Relaxed structures: PbRuTeO6

Hydrostatic pressure was applied to PbRuTeO6. The atoms and the lattice relaxed at each pressure.

PbRuTeO6 (P312), spin-polarized, relaxed in vdW-DF2 (VASP):
{"group": "P312", "cell": {"a": 5.439, "c": 5.421}, "sites": [["O", "6l", 0.0021, 0.3798, 0.7066], ["Pb", "1a", 0, 0, 0], ["Ru", "1d", "1/3", "2/3", 0.5], ["Te", "1f", "2/3", "1/3", 0.5]]}

PbRuTeO6 (P312), spin-polarized, relaxed in LAK (VASP):
{"group": "P312", "cell": {"a": 5.306, "c": 5.354}, "sites": [["O", "6l", 0.3863, 0.0095, 0.7042], ["Pb", "1a", 0, 0, 0], ["Ru", "1d", "1/3", "2/3", 0.5], ["Te", "1f", "2/3", "1/3", 0.5]]}

PbRuTeO6 (P312), spin-polarized, relaxed in CAM-B3LYP (our DFT code):
{"group": "P312", "cell": {"a": 5.246, "c": 5.426}, "sites": [["O", "6l", 0.3858, 0.0088, 0.6981], ["Pb", "1a", 0, 0, 0], ["Ru", "1d", "1/3", "2/3", 0.5], ["Te", "1f", "2/3", "1/3", 0.5]]}

PbRuTeO6 (P312), at 2.5 GPa, spin-polarized, relaxed in HSE06 (our DFT code):
{"group": "P312", "cell": {"a": 5.215, "c": 5.32}, "sites": [["O", "6l", 0.3855, 0.0073, 0.7033], ["Pb", "1a", 0, 0, 0], ["Ru", "1d", "1/3", "2/3", 0.5], ["Te", "1f", "2/3", "1/3", 0.5]]}

PbRuTeO6 (P312), at 2.5 GPa, spin-polarized, relaxed in PBEsol (our DFT code):
{"group": "P312", "cell": {"a": 5.246, "c": 5.2}, "sites": [["O", "6l", 0.0016, 0.3786, 0.7097], ["Pb", "1a", 0, 0, 0], ["Ru", "1d", "1/3", "2/3", 0.5], ["Te", "1f", "2/3", "1/3", 0.5]]}

PbRuTeO6 (P312), at 2.5 GPa, spin-polarized, relaxed in r2SCAN (our DFT code):
{"group": "P312", "cell": {"a": 5.241, "c": 5.258}, "sites": [["O", "6l", 0.3849, 0.0058, 0.7078], ["Pb", "1a", 0, 0, 0], ["Ru", "1d", "1/3", "2/3", 0.5], ["Te", "1f", "2/3", "1/3", 0.5]]}

PbRuTeO6 (P312), at 2.5 GPa, spin-polarized, relaxed in vdW-DF2 (VASP):
{"group": "P312", "cell": {"a": 5.416, "c": 5.299}, "sites": [["O", "6l", 0.0014, 0.3803, 0.7111], ["Pb", "1a", 0, 0, 0], ["Ru", "1d", "1/3", "2/3", 0.5], ["Te", "1f", "2/3", "1/3", 0.5]]}

PbRuTeO6 (P312), at 2.5 GPa, spin-polarized, relaxed in LAK (VASP):
{"group": "P312", "cell": {"a": 5.287, "c": 5.256}, "sites": [["O", "6l", 0.3866, 0.0094, 0.7078], ["Pb", "1a", 0, 0, 0], ["Ru", "1d", "1/3", "2/3", 0.5], ["Te", "1f", "2/3", "1/3", 0.5]]}

PbRuTeO6 (P312), at 2.5 GPa, spin-polarized, relaxed in CAM-B3LYP (our DFT code):
{"group": "P312", "cell": {"a": 5.228, "c": 5.33}, "sites": [["O", "6l", 0.3859, 0.0086, 0.7015], ["Pb", "1a", 0, 0, 0], ["Ru", "1d", "1/3", "2/3", 0.5], ["Te", "1f", "2/3", "1/3", 0.5]]}

PbRuTeO6 (P312), at 5 GPa, spin-polarized, relaxed in HSE06 (our DFT code):
{"group": "P312", "cell": {"a": 5.199, "c": 5.23}, "sites": [["O", "6l", 0.3859, 0.0072, 0.7067], ["Pb", "1a", 0, 0, 0], ["Ru", "1d", "1/3", "2/3", 0.5], ["Te", "1f", "2/3", "1/3", 0.5]]}

PbRuTeO6 (P312), at 5 GPa, spin-polarized, relaxed in PBEsol (our DFT code):
{"group": "P312", "cell": {"a": 5.231, "c": 5.099}, "sites": [["O", "6l", 0.0014, 0.3795, 0.714], ["Pb", "1a", 0, 0, 0], ["Ru", "1d", "1/3", "2/3", 0.5], ["Te", "1f", "2/3", "1/3", 0.5]]}

PbRuTeO6 (P312), at 5 GPa, spin-polarized, relaxed in r2SCAN (our DFT code):
{"group": "P312", "cell": {"a": 5.227, "c": 5.163}, "sites": [["O", "6l", 0.3855, 0.0058, 0.7115], ["Pb", "1a", 0, 0, 0], ["Ru", "1d", "1/3", "2/3", 0.5], ["Te", "1f", "2/3", "1/3", 0.5]]}

PbRuTeO6 (P312), at 5 GPa, spin-polarized, relaxed in vdW-DF2 (VASP):
{"group": "P312", "cell": {"a": 5.397, "c": 5.189}, "sites": [["O", "6l", 0.0009, 0.381, 0.7154], ["Pb", "1a", 0, 0, 0], ["Ru", "1d", "1/3", "2/3", 0.5], ["Te", "1f", "2/3", "1/3", 0.5]]}

PbRuTeO6 (P312), at 5 GPa, spin-polarized, relaxed in LAK (VASP):
{"group": "P312", "cell": {"a": 5.273, "c": 5.164}, "sites": [["O", "6l", 0.3872, 0.0093, 0.7113], ["Pb", "1a", 0, 0, 0], ["Ru", "1d", "1/3", "2/3", 0.5], ["Te", "1f", "2/3", "1/3", 0.5]]}

PbRuTeO6 (P312), at 5 GPa, spin-polarized, relaxed in CAM-B3LYP (our DFT code):
{"group": "P312", "cell": {"a": 5.213, "c": 5.243}, "sites": [["O", "6l", 0.3863, 0.0085, 0.7048], ["Pb", "1a", 0, 0, 0], ["Ru", "1d", "1/3", "2/3", 0.5], ["Te", "1f", "2/3", "1/3", 0.5]]}

PbRuTeO6 (P312), at 10 GPa, spin-polarized, relaxed in HSE06 (our DFT code):
{"group": "P312", "cell": {"a": 5.174, "c": 5.067}, "sites": [["O", "6l", 0.3871, 0.007, 0.7131], ["Pb", "1a", 0, 0, 0], ["Ru", "1d", "1/3", "2/3", 0.5], ["Te", "1f", "2/3", "1/3", 0.5]]}

PbRuTeO6 (P312), at 10 GPa, spin-polarized, relaxed in PBEsol (our DFT code):
{"group": "P312", "cell": {"a": 5.213, "c": 4.873}, "sites": [["O", "6l", 0.0019, 0.3811, 0.7238], ["Pb", "1a", 0, 0, 0], ["Ru", "1d", "1/3", "2/3", 0.5], ["Te", "1f", "2/3", "1/3", 0.5]]}

PbRuTeO6 (P312), at 10 GPa, spin-polarized, relaxed in r2SCAN (our DFT code):
{"group": "P312", "cell": {"a": 5.204, "c": 4.995}, "sites": [["O", "6l", 0.3869, 0.0057, 0.7184], ["Pb", "1a", 0, 0, 0], ["Ru", "1d", "1/3", "2/3", 0.5], ["Te", "1f", "2/3", "1/3", 0.5]]}

PbRuTeO6 (P312), at 10 GPa, spin-polarized, relaxed in vdW-DF2 (VASP):
{"group": "P312", "cell": {"a": 5.367, "c": 5.0}, "sites": [["O", "6l", 0.0003, 0.3822, 0.7229], ["Pb", "1a", 0, 0, 0], ["Ru", "1d", "1/3", "2/3", 0.5], ["Te", "1f", "2/3", "1/3", 0.5]]}

PbRuTeO6 (P312), at 10 GPa, spin-polarized, relaxed in LAK (VASP):
{"group": "P312", "cell": {"a": 5.249, "c": 5.0}, "sites": [["O", "6l", 0.3885, 0.0092, 0.718], ["Pb", "1a", 0, 0, 0], ["Ru", "1d", "1/3", "2/3", 0.5], ["Te", "1f", "2/3", "1/3", 0.5]]}

PbRuTeO6 (P312), at 10 GPa, spin-polarized, relaxed in CAM-B3LYP (our DFT code):
{"group": "P312", "cell": {"a": 5.188, "c": 5.083}, "sites": [["O", "6l", 0.3875, 0.0084, 0.711], ["Pb", "1a", 0, 0, 0], ["Ru", "1d", "1/3", "2/3", 0.5], ["Te", "1f", "2/3", "1/3", 0.5]]}
